HfZr2Co9 (R-3m)

The starting structure is a calculated one from the Alexandria database (agm005930795).

Our DFT code relaxed the cell in r2SCAN, with our DFT code's soft PAW datasets, plane waves to 500 eV, Gaussian smearing of 0.1 eV. That geometry also served for the hybrid HSE06 (our DFT code). A copy was also relaxed with PBEsol (our DFT code) and the machine-learned potential MACE-MPA-0.

Computing times, on virtual CPUs of a shared Intel Xeon server
Method | k-points | One run
r2SCAN (our DFT code) | 7×7×7 | 4.7 min on 2 CPUs
r2SCAN (VASP) | 7×7×7 | not given
PBEsol (our DFT code) | 7×7×7 | 49 s on 6 CPUs
r2SCAN (our DFT code, second run) | 7×7×7 | 5.5 min on 1 CPU
HSE06 (our DFT code) | 7×7×7 | 5.8 min on 16 CPUs
MACE-MPA-0 | n/a | under 1 s on 1 CPU
One run is the wall time to compute the 12-atom cell from scratch, at fixed geometry with those k-points, plus any analysis of its bands, orbitals and charges, which differs between methods.

The properties listed below are for a state with no moment on Co. HSE06 tends to make a metal's bands too wide and its moments too large, so a GGA is often nearer to measurement. The density of states is a broadened average over interpolated bands, and can be 20% or more from the value at the Fermi level itself.

The crystal is trigonal (R-3m). Its primitive cell in extended XYZ format, in Å:
12
Lattice="4.725 0 0 2.3625 4.0919 0 -2.3625 -1.364 7.8338" pbc="T T T"
Co 2.362 1.364 3.917
Co 2.362 1.364 0.004
Co 2.362 1.364 7.829
Co 2.362 2.729 5.923
Co 2.362 -0.001 1.911
Co 1.18 0.682 5.923
Co 3.545 2.046 1.911
Co 3.545 0.682 5.923
Co 1.18 2.046 1.911
Zr 0 0 3.24
Zr 4.725 2.728 4.594
Hf 0 0 0

Formation energy (eV/atom): r2SCAN gives −0.063, PBEsol gives −0.293, MACE-MPA-0 gives −0.257
Volume per atom (Å³): r2SCAN gives 12.62, PBEsol gives 12.46, MACE-MPA-0 gives 13.34
Bulk modulus (GPa): MACE-MPA-0 gives 178
Density of states within 0.4 eV of E_F (states/eV per atom): r2SCAN gives 1.39, HSE06 gives 0.78, PBEsol gives 1.50

It has no band gap in r2SCAN, and the states at the Fermi level are mainly Co d. It has none in HSE06 either.

At 0 K, MACE-MPA-0 finds no imaginary vibration in a supercell of 48 atoms.